TiNiB (P-3m1)

This crystal was built from TiAuB (P-3m1) by replacing Au by Ni.

VASP relaxed the cell in r2SCAN, with PBE PAW potentials (B, Ti_sv, Ni), a 520 eV cutoff, Gaussian smearing of 0.1 eV. That geometry also served for RPA@r2SCAN (VASP). A copy was also relaxed with the machine-learned potential MACE-MPA-0.

Computing times, on virtual CPUs of a shared Intel Xeon server
Method | k-points | One run
r2SCAN (VASP) | 14×14×4 | 5 min on 2 CPUs
TPSS (VASP) | 14×14×4 | 9.5 min on 1 CPU
RPA@r2SCAN (VASP) | n/a | 59 min on 16 CPUs
MACE-MPA-0 | n/a | under 1 s on 1 CPU
One run is the wall time to compute the 6-atom cell from scratch, at fixed geometry with those k-points, plus any analysis of its bands, orbitals and charges, which differs between methods. The RPA's time for a cell covers about twenty starts of its program, on the primitive cell and several k-meshes, which count as one run.

A machine-learned potential finds that this structure, once disturbed, distorts and gains at least 72 meV per atom. The properties listed below are for a state with no moment on Ni. The RPA's numerical error is about 5 meV per atom in a crystal with a clear gap and 15 in one without, or at times three times that, so it doesn't resolve smaller differences. Its formation energies count from magnetic elements whose own energies can be 0.1 to 0.2 eV per atom off. The density of states is a broadened average over interpolated bands, and can be 20% or more from the value at the Fermi level itself.

{"space_group": "P-3m1 (No. 164)", "abc_angstrom": [2.924, 2.924, 8.925], "angles": [90, 90, 120], "sites": [["B", "2d", 0.6667, 0.3333, 0.002], ["Ti", "2c", 0, 0, 0.1818], ["Ni", "2d", 0.3333, 0.6667, 0.3974]]}

At 0 K, MACE-MPA-0 finds no imaginary vibration in a supercell of 24 atoms.

Property | r2SCAN | RPA@r2SCAN | MACE-MPA-0
Formation energy (eV/atom) | −0.465 | −0.459 | −0.491
Volume per atom (Å³) | 11.01 | n/a | 11.13
Bulk modulus (GPa) | n/a | n/a | 182
Density of states at E_F (states/eV per atom) | 0.56 | n/a | n/a

It has no band gap in r2SCAN, and the states at the Fermi level are mainly Ni d and Ti d.